Relaxed structures: Ti2Si

Films of Ti2Si were cut with (10-10) or (11-20) faces. Each has the bulk's composition, and bare surfaces. The in-plane lattice was held at the bulk's, and all atoms relaxed.

Ti2Si (P63/mmc), relaxed in r2SCAN+rVV10:
{"group": "P6_3/mmc", "cell": {"a": 4.416, "c": 5.282}, "sites": [["Si", "2d", "1/3", "2/3", 0.75], ["Ti", "2a", 0, 0, 0], ["Ti", "2c", "1/3", "2/3", 0.25]]}

The (10-10) surface of Ti2Si (P63/mmc), 15.2 Å film, relaxed in r2SCAN+rVV10:
24
Lattice="4.4157 0 0 0 5.2822 0 0 0 26.9626" pbc="T T F"
Si 0 3.962 6.44
Ti 0 1.321 6.48
Ti 2.208 0.012 7.741
Ti 2.208 2.629 7.741
Si 0 1.321 8.984
Ti 0 3.962 9.017
Ti 2.208 1.321 10.307
Si 2.208 3.962 10.294
Ti 0 2.642 11.571
Ti 0 5.282 11.571
Ti 2.208 3.962 12.848
Si 2.208 1.321 12.85
Ti 0 1.321 14.115
Si 0 3.962 14.112
Ti 2.208 0.001 15.392
Ti 2.208 2.64 15.392
Si 0 1.321 16.669
Ti 0 3.962 16.655
Ti 2.208 1.321 17.946
Si 2.208 3.962 17.979
Ti 0 2.653 19.222
Ti 0 5.27 19.222
Si 2.208 1.321 20.522
Ti 2.208 3.962 20.482

The (11-20) surface of Ti2Si (P63/mmc), 8.8 Å film, relaxed in r2SCAN:
24
Lattice="5.295 0 0 0 7.663 0 0 0 19.5956" pbc="T T F"
Si 1.324 1.444 6.325
Si 3.971 6.219 6.325
Ti 3.971 1.153 6.469
Ti 1.324 6.51 6.469
Ti 0 3.832 6.615
Ti 2.648 3.832 6.615
Ti 0 0 8.615
Ti 2.648 0 8.615
Ti 1.324 2.547 8.708
Si 3.971 2.533 8.654
Si 1.324 5.13 8.654
Ti 3.971 5.116 8.708
Si 1.324 1.299 10.942
Ti 3.971 1.284 10.888
Ti 1.324 6.379 10.888
Si 3.971 6.364 10.942
Ti 0 3.832 10.981
Ti 2.648 3.832 10.981
Ti 0 0 12.981
Ti 2.648 0 12.981
Ti 1.324 2.678 13.126
Ti 3.971 4.985 13.126
Si 3.971 2.387 13.27
Si 1.324 5.276 13.27

The (11-20) surface of Ti2Si (P63/mmc), 8.8 Å film, relaxed in PBEsol:
24
Lattice="5.2491 0 0 0 7.616 0 0 0 19.5956" pbc="T T F"
Si 1.312 1.433 6.349
Si 3.937 6.183 6.349
Ti 3.937 1.147 6.505
Ti 1.312 6.469 6.505
Ti 0 3.808 6.629
Ti 2.625 3.808 6.629
Ti 0 0 8.627
Ti 2.625 0 8.627
Ti 1.312 2.529 8.711
Si 3.937 2.521 8.666
Si 1.312 5.095 8.666
Ti 3.937 5.087 8.711
Si 1.312 1.287 10.929
Ti 3.937 1.279 10.884
Ti 1.312 6.337 10.884
Si 3.937 6.329 10.929
Ti 0 3.808 10.969
Ti 2.625 3.808 10.969
Ti 0 0 12.967
Ti 2.625 0 12.967
Ti 1.312 2.661 13.09
Ti 3.937 4.955 13.09
Si 3.937 2.375 13.246
Si 1.312 5.241 13.246

The (11-20) surface of Ti2Si (P63/mmc), 8.8 Å film, relaxed in r2SCAN+rVV10:
24
Lattice="5.2822 0 0 0 7.6482 0 0 0 19.5956" pbc="T T F"
Si 1.321 1.441 6.327
Si 3.962 6.207 6.327
Ti 3.962 1.152 6.475
Ti 1.321 6.496 6.475
Ti 0 3.824 6.618
Ti 2.641 3.824 6.618
Ti 0 0 8.619
Ti 2.641 0 8.619
Ti 1.321 2.541 8.708
Si 3.962 2.529 8.657
Si 1.321 5.12 8.657
Ti 3.962 5.108 8.708
Si 1.321 1.296 10.938
Ti 3.962 1.284 10.887
Ti 1.321 6.365 10.887
Si 3.962 6.353 10.938
Ti 0 3.824 10.976
Ti 2.641 3.824 10.976
Ti 0 0 12.978
Ti 2.641 0 12.978
Ti 1.321 2.672 13.121
Ti 3.962 4.976 13.121
Si 3.962 2.383 13.269
Si 1.321 5.265 13.269
